Relaxed structures: Y3TaO7

In Y3TaO7, every Y atom was replaced by Al or La. Each began in the structure of Y3TaO7, and the atoms and the lattice relaxed within its symmetry.

Y3TaO7 (C2221), relaxed in LDA (VASP):
{"group": "C222_1", "cell": {"a": 7.371, "b": 10.359, "c": 7.355}, "sites": [["O", "4b", 0, 0.1293, 0.25], ["O", "4b", 0, 0.1378, 0.75], ["O", "4b", 0, 0.4299, 0.75], ["O", "8c", 0.1855, 0.3718, 0.0424], ["O", "8c", 0.2068, 0.3767, 0.4752], ["Ta", "4a", 0.0009, 0.5, 0], ["Y", "4a", 0.0268, 0, 0], ["Y", "8c", 0.2321, 0.2683, 0.7579]]}

Y3TaO7 (C2221), relaxed in r2SCAN+rVV10 (our DFT code):
{"group": "C222_1", "cell": {"a": 7.459, "b": 10.464, "c": 7.422}, "sites": [["O", "4b", 0, 0.1291, 0.25], ["O", "4b", 0, 0.1389, 0.75], ["O", "4b", 0, 0.4327, 0.75], ["O", "8c", 0.1834, 0.3722, 0.0414], ["O", "8c", 0.2045, 0.377, 0.4748], ["Ta", "4a", 0.0016, 0.5, 0], ["Y", "4a", 0.0283, 0, 0], ["Y", "8c", 0.2327, 0.2676, 0.7573]]}

Y3TaO7 (C2221), relaxed in HSEsol (our DFT code):
{"group": "C222_1", "cell": {"a": 7.429, "b": 10.396, "c": 7.369}, "sites": [["O", "4b", 0, 0.1289, 0.25], ["O", "4b", 0, 0.1391, 0.75], ["O", "4b", 0, 0.4321, 0.75], ["O", "8c", 0.1812, 0.3716, 0.0422], ["O", "8c", 0.2053, 0.3771, 0.4758], ["Ta", "4a", 0.0013, 0.5, 0], ["Y", "4a", 0.0312, 0, 0], ["Y", "8c", 0.2327, 0.2676, 0.7579]]}

Y3TaO7 (C2221), relaxed in HSE06 (our DFT code):
{"group": "C222_1", "cell": {"a": 7.514, "b": 10.474, "c": 7.413}, "sites": [["O", "4b", 0, 0.1285, 0.25], ["O", "4b", 0, 0.1401, 0.75], ["O", "4b", 0, 0.4331, 0.75], ["O", "8c", 0.178, 0.3712, 0.043], ["O", "8c", 0.2049, 0.3773, 0.4763], ["Ta", "4a", 0.0018, 0.5, 0], ["Y", "4a", 0.0356, 0, 0], ["Y", "8c", 0.233, 0.2671, 0.7583]]}

Al3TaO7 (C2221), unstable to distortion according to a learned potential, relaxed in r2SCAN (our DFT code):
{"group": "C222_1", "cell": {"a": 7.296, "b": 9.507, "c": 6.364}, "sites": [["Al", "4a", 0.0424, 0, 0], ["Al", "8c", 0.2139, 0.2397, 0.7402], ["O", "4b", 0, 0.1225, 0.25], ["O", "4b", 0, 0.1259, 0.75], ["O", "4b", 0, 0.3693, 0.75], ["O", "8c", 0.1506, 0.3978, 0.1343], ["O", "8c", 0.2367, 0.3493, 0.4986], ["Ta", "4a", 0.0295, 0.5, 0.5]]}

Al3TaO7 (C2221), unstable to distortion according to a learned potential, relaxed in LDA (VASP):
{"group": "C222_1", "cell": {"a": 7.269, "b": 9.446, "c": 6.242}, "sites": [["Al", "4a", 0.0334, 0, 0], ["Al", "8c", 0.2152, 0.237, 0.7423], ["O", "4b", 0, 0.1208, 0.75], ["O", "4b", 0, 0.128, 0.25], ["O", "4b", 0, 0.3632, 0.75], ["O", "8c", 0.1515, 0.4088, 0.1491], ["O", "8c", 0.2387, 0.346, 0.5033], ["Ta", "4a", 0.0396, 0.5, 0.5]]}

Al3TaO7 (C2221), unstable to distortion according to a learned potential, relaxed in r2SCAN+rVV10 (our DFT code):
{"group": "C222_1", "cell": {"a": 7.258, "b": 9.477, "c": 6.357}, "sites": [["Al", "4a", 0.0403, 0, 0], ["Al", "8c", 0.2155, 0.2402, 0.7412], ["O", "4b", 0, 0.1243, 0.75], ["O", "4b", 0, 0.1254, 0.25], ["O", "4b", 0, 0.3683, 0.75], ["O", "8c", 0.1514, 0.3995, 0.1362], ["O", "8c", 0.2371, 0.3488, 0.4991], ["Ta", "4a", 0.0309, 0.5, 0.5]]}

Al3TaO7 (C2221), unstable to distortion according to a learned potential, relaxed in HSEsol (our DFT code):
{"group": "C222_1", "cell": {"a": 7.254, "b": 9.435, "c": 6.283}, "sites": [["Al", "4a", 0.0387, 0, 0], ["Al", "8c", 0.2147, 0.2389, 0.7414], ["O", "4b", 0, 0.124, 0.75], ["O", "4b", 0, 0.1243, 0.25], ["O", "4b", 0, 0.3671, 0.75], ["O", "8c", 0.1505, 0.4016, 0.1395], ["O", "8c", 0.2373, 0.3487, 0.5007], ["Ta", "4a", 0.0331, 0.5, 0.5]]}

Al3TaO7 (C2221), unstable to distortion according to a learned potential, relaxed in HSE06 (our DFT code):
{"group": "C222_1", "cell": {"a": 7.335, "b": 9.513, "c": 6.31}, "sites": [["Al", "4a", 0.0411, 0, 0], ["Al", "8c", 0.2121, 0.2378, 0.7395], ["O", "4b", 0, 0.1199, 0.25], ["O", "4b", 0, 0.1263, 0.75], ["O", "4b", 0, 0.3686, 0.75], ["O", "8c", 0.1494, 0.399, 0.1362], ["O", "8c", 0.2365, 0.3489, 0.4997], ["Ta", "4a", 0.0308, 0.5, 0.5]]}

La3TaO7 (C2221), relaxed in r2SCAN (our DFT code):
{"group": "C222_1", "cell": {"a": 7.742, "b": 11.071, "c": 7.821}, "sites": [["La", "4a", 0.0098, 0, 0], ["La", "8c", 0.2345, 0.2662, 0.7525], ["O", "4b", 0, 0.1285, 0.25], ["O", "4b", 0, 0.1336, 0.75], ["O", "4b", 0, 0.451, 0.75], ["O", "8c", 0.1837, 0.3779, 0.029], ["O", "8c", 0.1924, 0.3797, 0.4759], ["Ta", "4a", 0.0003, 0.5, 0]]}

La3TaO7 (C2221), relaxed in HSEsol (our DFT code):
{"group": "C222_1", "cell": {"a": 7.665, "b": 10.962, "c": 7.752}, "sites": [["La", "4a", 0.0097, 0, 0], ["La", "8c", 0.2341, 0.2666, 0.7526], ["O", "4b", 0, 0.1286, 0.25], ["O", "4b", 0, 0.1333, 0.75], ["O", "4b", 0, 0.4497, 0.75], ["O", "8c", 0.1843, 0.3777, 0.029], ["O", "8c", 0.1931, 0.3796, 0.476], ["Ta", "4a", 0.0002, 0.5, 0]]}

La3TaO7 (C2221), relaxed in HSE06 (our DFT code):
{"group": "C222_1", "cell": {"a": 7.802, "b": 11.037, "c": 7.784}, "sites": [["La", "4a", 0.025, 0, 0], ["La", "8c", 0.2348, 0.2665, 0.7562], ["O", "4b", 0, 0.1284, 0.25], ["O", "4b", 0, 0.1357, 0.75], ["O", "4b", 0, 0.4501, 0.75], ["O", "8c", 0.1743, 0.3759, 0.0329], ["O", "8c", 0.1963, 0.3804, 0.479], ["Ta", "4a", 0.0005, 0.5, 0]]}

La3TaO7 (Cmcm), held on the lattice of Y3TaO7, relaxed in r2SCAN (our DFT code):
{"group": "Cmcm", "cell": {"a": 7.507, "b": 10.492, "c": 7.431}, "sites": [["La", "4a", 0, 0, 0], ["La", "8g", 0.2318, 0.2699, 0.75], ["O", "4c", 0, 0.1309, 0.75], ["O", "4c", 0, 0.1327, 0.25], ["O", "4c", 0, 0.4422, 0.75], ["O", "16h", 0.1932, 0.3789, 0.0327], ["Ta", "4b", 0, 0.5, 0]]}

La3TaO7 (Cmcm), held on the lattice of Y3TaO7, relaxed in PBEsol (our DFT code):
{"group": "Cmcm", "cell": {"a": 7.469, "b": 10.435, "c": 7.394}, "sites": [["La", "4a", 0, 0, 0], ["La", "8g", 0.2317, 0.27, 0.75], ["O", "4c", 0, 0.1308, 0.75], ["O", "4c", 0, 0.1324, 0.25], ["O", "4c", 0, 0.4403, 0.75], ["O", "16h", 0.195, 0.3787, 0.0326], ["Ta", "4b", 0, 0.5, 0]]}

La3TaO7 (Cmcm), held on the lattice of Y3TaO7, relaxed in LDA (VASP):
{"group": "Cmcm", "cell": {"a": 7.372, "b": 10.36, "c": 7.355}, "sites": [["La", "4a", 0, 0, 0], ["La", "8g", 0.2316, 0.2699, 0.75], ["O", "4c", 0, 0.1295, 0.75], ["O", "4c", 0, 0.1323, 0.25], ["O", "4c", 0, 0.44, 0.75], ["O", "16h", 0.197, 0.3785, 0.0322], ["Ta", "4b", 0, 0.5, 0]]}

La3TaO7 (Cmcm), held on the lattice of Y3TaO7, relaxed in r2SCAN+rVV10 (our DFT code):
{"group": "Cmcm", "cell": {"a": 7.459, "b": 10.464, "c": 7.421}, "sites": [["La", "4a", 0, 0, 0], ["La", "8g", 0.2316, 0.2699, 0.75], ["O", "4c", 0, 0.1301, 0.75], ["O", "4c", 0, 0.1327, 0.25], ["O", "4c", 0, 0.4424, 0.75], ["O", "16h", 0.1941, 0.3788, 0.0326], ["Ta", "4b", 0, 0.5, 0]]}

La3TaO7 (Cmcm), held on the lattice of Y3TaO7, relaxed in HSEsol (our DFT code):
{"group": "Cmcm", "cell": {"a": 7.429, "b": 10.396, "c": 7.369}, "sites": [["La", "4a", 0, 0, 0], ["La", "8g", 0.2317, 0.2699, 0.75], ["O", "4c", 0, 0.1306, 0.75], ["O", "4c", 0, 0.1326, 0.25], ["O", "4c", 0, 0.4411, 0.75], ["O", "16h", 0.1942, 0.3789, 0.0322], ["Ta", "4b", 0, 0.5, 0]]}

La3TaO7 (Cmcm), held on the lattice of Y3TaO7, relaxed in HSE06 (our DFT code):
{"group": "Cmcm", "cell": {"a": 7.514, "b": 10.474, "c": 7.413}, "sites": [["La", "4a", 0, 0, 0], ["La", "8g", 0.232, 0.2698, 0.75], ["O", "4c", 0, 0.1317, 0.75], ["O", "4c", 0, 0.1326, 0.25], ["O", "4c", 0, 0.4413, 0.75], ["O", "16h", 0.1928, 0.3789, 0.0324], ["Ta", "4b", 0, 0.5, 0]]}
